Relaxed structures: MnCoAlSi

In MnCoAlSi, a fraction x of the Co atoms was replaced by Ni. Every composition used one cell of 16 atoms with 4 of these sites, and the atoms and the lattice relaxed.

Mn2CoNiAl2Si2 (P-4m2), relaxed in PBE:
{"group": "P-4m2", "cell": {"a": 3.996, "c": 5.659}, "sites": [["Al", "2g", 0, 0.5, 0.7533], ["Co", "1b", 0.5, 0.5, 0], ["Mn", "1a", 0, 0, 0], ["Mn", "1c", 0.5, 0.5, 0.5], ["Ni", "1d", 0, 0, 0.5], ["Si", "2g", 0, 0.5, 0.2412]]}

Mn4CoNi3Al4Si4 (P-43m), relaxed in PBE:
{"group": "P-43m", "cell": {"a": 5.663}, "sites": [["Al", "4e", 0.2516, 0.2516, 0.2516], ["Co", "1b", 0.5, 0.5, 0.5], ["Mn", "1a", 0, 0, 0], ["Mn", "3c", 0, 0.5, 0.5], ["Ni", "3d", 0, 0, 0.5], ["Si", "4e", 0.2543, 0.2543, 0.7457]]}
